Relaxed structures: Ag2GeS3

The amount of Re in Ag2GeS3 was varied, by putting it in place of one Ge atom in cells of 36 and 24 atoms. In each cell the atoms and the lattice relaxed.

Ag2GeS3 (Cmc21), relaxed in HISS:
{"group": "Cmc2_1", "cell": {"a": 11.931, "b": 7.057, "c": 6.401}, "sites": [["Ag", "8b", 0.1581, 0.1468, 0.5023], ["Ge", "4a", 0, 0.3431, 0.0265], ["S", "4a", 0, 0.362, 0.6646], ["S", "8b", 0.1532, 0.1993, 0.1086]]}

Re substituting for Ge in Ag2GeS3 (Cmc21), 16.7% Re, spin-polarized, relaxed in HSE06:
36
Lattice="-5.958 -3.5252 6.4516 5.958 -3.5252 6.4516 0 7.0936 6.4743" pbc="T T T"
Ge 0 2.437 3.077
Ag -1.85 -1.062 3.229
Ag 1.85 -1.062 3.229
S 0 2.595 5.41
S -1.847 -1.373 5.745
S 1.847 -1.373 5.745
Ge 0 -2.392 6.332
Ge 0 4.699 6.285
Ag -1.889 1.062 6.434
Ag 1.889 1.062 6.434
Ag -4.109 -2.423 6.506
Ag 4.109 -2.423 6.506
S 0 4.545 8.62
S 0 -2.606 8.667
S -4.111 -2.124 9.017
S 4.111 -2.124 9.017
S -1.829 1.405 8.961
S 1.829 1.405 8.961
Re 0 -4.715 9.498
Ge 0 2.441 9.518
Ag -1.835 -1.025 9.685
Ag 1.835 -1.025 9.685
Ag -4.05 2.465 9.705
Ag 4.05 2.465 9.705
S 0 -4.494 11.778
S 0 2.601 11.84
S -1.837 -1.347 12.214
S 1.837 -1.347 12.214
S -4.124 2.231 12.229
S 4.124 2.231 12.229
Ge 0 -2.408 12.729
Ag -1.887 1.093 12.85
Ag 1.887 1.093 12.85
S 0 -2.515 15.093
S -1.862 1.374 15.397
S 1.862 1.374 15.397

Re substituting for Ge in Ag2GeS3 (Cmc21), 16.7% Re, spin-polarized, relaxed in PBEsol:
36
Lattice="-5.7946 -3.4419 6.4602 5.7946 -3.4419 6.4602 0 6.9281 6.4842" pbc="T T T"
Ge 0 2.351 3.084
Ag -1.788 -1.096 3.265
Ag 1.788 -1.096 3.265
S 0 2.503 5.424
S -1.859 -1.262 5.724
S 1.859 -1.262 5.724
Ge 0 4.634 6.285
Ge 0 -2.3 6.353
Ag -4.032 -2.297 6.534
Ag 4.032 -2.297 6.534
Ag -1.813 1.104 6.453
Ag 1.813 1.104 6.453
S 0 4.476 8.637
S 0 -2.539 8.752
S -1.83 1.298 8.924
S 1.83 1.298 8.924
S -3.945 -2.148 8.985
S 3.945 -2.148 8.985
Re 0 -4.653 9.49
Ge 0 2.348 9.529
Ag -1.789 -1.045 9.725
Ag 1.789 -1.045 9.725
Ag -3.939 2.355 9.754
Ag 3.939 2.355 9.754
S 0 -4.458 11.733
S 0 2.509 11.862
S -1.838 -1.242 12.202
S 1.838 -1.242 12.202
S -3.946 2.263 12.222
S 3.946 2.263 12.222
Ge 0 -2.339 12.743
Ag -1.811 1.118 12.925
Ag 1.811 1.118 12.925
S 0 -2.412 15.137
S -1.864 1.274 15.402
S 1.864 1.274 15.402

Re substituting for Ge in Ag2GeS3 (Cmc21), 16.7% Re, spin-polarized, relaxed in r2SCAN:
36
Lattice="-5.8828 -3.5096 6.4601 5.8828 -3.5096 6.4601 0 7.0664 6.4851" pbc="T T T"
Ge 0 2.424 3.091
Ag -1.823 -1.061 3.233
Ag 1.823 -1.061 3.233
S 0 2.581 5.426
S -1.852 -1.358 5.739
S 1.852 -1.358 5.739
Ge 0 -2.378 6.34
Ge 0 4.694 6.294
Ag -1.835 1.049 6.444
Ag 1.835 1.049 6.444
Ag -4.089 -2.407 6.542
Ag 4.089 -2.407 6.542
S 0 4.542 8.634
S 0 -2.602 8.703
S -4.032 -2.121 9.034
S 4.032 -2.121 9.034
S -1.831 1.395 8.957
S 1.831 1.395 8.957
Re 0 -4.706 9.517
Ge 0 2.428 9.525
Ag -1.775 -1.004 9.705
Ag 1.775 -1.004 9.705
Ag -4.021 2.48 9.732
Ag 4.021 2.48 9.732
S 0 -4.5 11.785
S 0 2.582 11.847
S -1.836 -1.337 12.222
S 1.836 -1.337 12.222
S -4.048 2.246 12.242
S 4.048 2.246 12.242
Ge 0 -2.403 12.755
Ag -1.841 1.08 12.867
Ag 1.841 1.08 12.867
S 0 -2.491 15.129
S -1.863 1.358 15.395
S 1.863 1.358 15.395

Re substituting for Ge in Ag2GeS3 (Cmc21), 16.7% Re, spin-polarized, relaxed in HISS:
36
Lattice="-5.9503 -3.5248 6.4058 5.9503 -3.5248 6.4058 0 7.0819 6.4224" pbc="T T T"
Ge 0 2.441 3.059
Ag -1.852 -1.045 3.194
Ag 1.852 -1.045 3.194
S 0 2.598 5.369
S -1.831 -1.391 5.707
S 1.831 -1.391 5.707
Ge 0 4.679 6.246
Ge 0 -2.401 6.284
Ag -4.091 -2.438 6.449
Ag 4.091 -2.438 6.449
Ag -1.891 1.047 6.378
Ag 1.891 1.047 6.378
S 0 -2.6 8.582
S 0 4.524 8.556
S -1.813 1.415 8.904
S 1.813 1.415 8.904
S -4.118 -2.108 8.96
S 4.118 -2.108 8.96
Re 0 -4.707 9.435
Ge 0 2.444 9.453
Ag -1.835 -1.021 9.603
Ag 1.835 -1.021 9.603
Ag -4.042 2.463 9.623
Ag 4.042 2.463 9.623
S 0 -4.476 11.726
S 0 2.601 11.752
S -1.822 -1.372 12.13
S 1.822 -1.372 12.13
S -4.132 2.202 12.145
S 4.132 2.202 12.145
Ge 0 -2.417 12.646
Ag -1.891 1.073 12.739
Ag 1.891 1.073 12.739
S 0 -2.532 14.979
S -1.86 1.375 15.289
S 1.86 1.375 15.289

Re substituting for Ge in Ag2GeS3 (Cmc21), 25% Re, spin-polarized, relaxed in HSE06:
24
Lattice="0 -7.0793 -0.0218 5.9458 3.5603 6.4806 -5.9458 3.5603 6.4806" pbc="T T T"
S 0 -2.565 2.156
S -1.834 1.378 2.567
S 1.834 1.378 2.567
Ge 0 -4.651 3.078
Ag -1.839 -1.087 3.241
Ag 1.839 -1.087 3.241
S 0 2.599 5.42
S -1.854 -1.364 5.76
S 1.854 -1.364 5.76
S -4.125 2.241 5.78
S 4.125 2.241 5.78
Ge 0 -2.375 6.345
Ag -1.919 1.081 6.378
Ag 1.919 1.081 6.378
Ag -4.129 -2.41 6.515
Ag 4.129 -2.41 6.515
S 0 4.505 8.701
S -1.854 1.38 8.934
S 1.854 1.38 8.934
Re 0 2.39 9.522
Ag -1.872 -1.039 9.712
Ag 1.872 -1.039 9.712
S 0 2.619 11.8
Ge 0 4.7 12.756

Re substituting for Ge in Ag2GeS3 (Cmc21), 25% Re, spin-polarized, relaxed in PBEsol:
24
Lattice="0 -6.8985 -0.0231 5.7886 3.4704 6.4882 -5.7886 3.4704 6.4882" pbc="T T T"
S 0 -2.461 2.181
S -1.839 1.273 2.54
S 1.839 1.273 2.54
Ge 0 -4.564 3.099
Ag -1.813 -1.127 3.266
Ag 1.813 -1.127 3.266
S 0 2.488 5.446
S -1.875 -1.27 5.729
S 1.875 -1.27 5.729
S -3.975 2.278 5.765
S 3.975 2.278 5.765
Ge 0 -2.277 6.363
Ag -1.883 1.097 6.4
Ag 1.883 1.097 6.4
Ag -4.069 -2.268 6.56
Ag 4.069 -2.268 6.56
S 0 4.412 8.778
S -1.844 1.282 8.892
S 1.844 1.282 8.892
Re 0 2.291 9.514
Ag -1.823 -1.038 9.757
Ag 1.823 -1.038 9.757
S 0 2.485 11.756
Ge 0 4.592 12.768

Re substituting for Ge in Ag2GeS3 (Cmc21), 25% Re, spin-polarized, relaxed in r2SCAN:
24
Lattice="0 -7.045 -0.0247 5.8695 3.5457 6.4977 -5.8695 3.5457 6.4977" pbc="T T T"
S 0 -2.544 2.171
S -1.838 1.359 2.577
S 1.838 1.359 2.577
Ge 0 -4.636 3.095
Ag -1.815 -1.091 3.256
Ag 1.815 -1.091 3.256
S 0 2.572 5.437
S -1.864 -1.356 5.763
S 1.864 -1.356 5.763
S -4.057 2.26 5.786
S 4.057 2.26 5.786
Ge 0 -2.357 6.362
Ag -1.894 1.065 6.383
Ag 1.894 1.065 6.383
Ag -4.128 -2.387 6.56
Ag 4.128 -2.387 6.56
S 0 4.488 8.746
S -1.851 1.368 8.921
S 1.851 1.368 8.921
Re 0 2.375 9.546
Ag -1.819 -1.001 9.741
Ag 1.819 -1.001 9.741
S 0 2.593 11.811
Ge 0 4.683 12.793

Re substituting for Ge in Ag2GeS3 (Cmc21), 25% Re, spin-polarized, relaxed in HISS:
24
Lattice="0 -7.0758 -0.0172 5.9407 3.5545 6.4305 -5.9407 3.5545 6.4305" pbc="T T T"
S 0 -2.575 2.14
S -1.819 1.392 2.554
S 1.819 1.392 2.554
Ge 0 -4.642 3.06
Ag -1.837 -1.07 3.205
Ag 1.837 -1.07 3.205
S 0 2.606 5.377
S -1.836 -1.38 5.722
S 1.836 -1.38 5.722
S -4.133 2.214 5.743
S 4.133 2.214 5.743
Ge 0 -2.384 6.296
Ag -1.915 1.068 6.326
Ag 1.915 1.068 6.326
Ag -4.11 -2.427 6.452
Ag 4.11 -2.427 6.452
S 0 4.504 8.612
S -1.853 1.383 8.882
S 1.853 1.383 8.882
Re 0 2.39 9.454
Ag -1.871 -1.048 9.629
Ag 1.871 -1.048 9.629
S 0 2.631 11.743
Ge 0 4.686 12.671
